Relaxed structures: TaWN2

Films of TaWN2 with (11-20) faces were cut to different thicknesses. Each has the bulk's composition, and bare surfaces. The in-plane lattice was held at the bulk's, and all atoms relaxed.

The (11-20) surface of TaWN2 (P-6m2), 4.3 Å film, relaxed in PBEsol (GPAW):
12
Lattice="5.7393 0 0 0 4.9966 0 0 0 15.8871" pbc="T T F"
Ta 0 2.588 6.565
N 1.455 4.095 6.604
N 4.284 4.095 6.604
W 2.87 2.625 6.715
W 2.87 0.041 7.944
N 1.358 1.604 7.944
N 4.381 1.604 7.944
Ta 0 4.922 7.944
W 2.87 2.625 9.172
Ta 0 2.588 9.322
N 1.455 4.095 9.283
N 4.284 4.095 9.283

The (11-20) surface of TaWN2 (P-6m2), 5.8 Å film, relaxed in PBEsol (GPAW):
16
Lattice="5.7393 0 0 0 4.9966 0 0 0 17.3306" pbc="T T F"
Ta 0 2.59 6.568
N 1.469 4.066 6.62
N 4.27 4.066 6.62
W 2.87 2.609 6.698
W 2.87 0.026 7.876
N 1.443 1.654 7.931
N 4.296 1.654 7.931
Ta 0 4.987 7.889
Ta 0 2.489 9.441
N 1.443 4.153 9.4
N 4.296 4.153 9.4
W 2.87 2.524 9.455
W 2.87 0.111 10.633
N 1.469 1.568 10.71
N 4.27 1.568 10.71
Ta 0 0.091 10.762

The (11-20) surface of TaWN2 (P-6m2), 7.2 Å film, relaxed in PBEsol (GPAW):
20
Lattice="5.7393 0 0 0 4.9966 0 0 0 18.7741" pbc="T T F"
Ta 0 2.586 6.553
N 1.475 4.075 6.627
N 4.265 4.075 6.627
W 2.87 2.615 6.67
W 2.87 0.019 7.911
N 1.464 1.648 7.948
N 4.275 1.648 7.948
Ta 0 4.981 7.88
Ta 0 2.496 9.387
W 2.87 2.483 9.387
N 1.472 4.177 9.387
N 4.268 4.177 9.387
N 1.464 1.648 10.826
N 4.275 1.648 10.826
W 2.87 0.019 10.863
Ta 0 4.981 10.894
W 2.87 2.615 12.104
N 1.475 4.075 12.147
N 4.265 4.075 12.147
Ta 0 2.586 12.221

The (11-20) surface of TaWN2 (P-6m2), 8.7 Å film, relaxed in PBEsol (GPAW):
24
Lattice="5.7393 0 0 0 4.9966 0 0 0 20.2177" pbc="T T F"
Ta 0 2.585 6.546
N 1.474 4.071 6.62
N 4.265 4.071 6.62
W 2.87 2.61 6.686
W 2.87 0.022 7.895
Ta 0 4.985 7.868
N 1.463 1.65 7.956
N 4.277 1.65 7.956
Ta 0 2.495 9.387
W 2.87 2.497 9.423
N 1.47 4.169 9.391
N 4.269 4.169 9.391
N 1.47 1.671 10.827
N 4.269 1.671 10.827
Ta 0 4.994 10.83
W 2.87 4.995 10.794
Ta 0 2.487 12.35
W 2.87 2.52 12.322
N 1.463 4.148 12.262
N 4.277 4.148 12.262
W 2.87 0.112 13.532
N 1.474 1.573 13.598
N 4.265 1.573 13.598
Ta 0 0.087 13.672
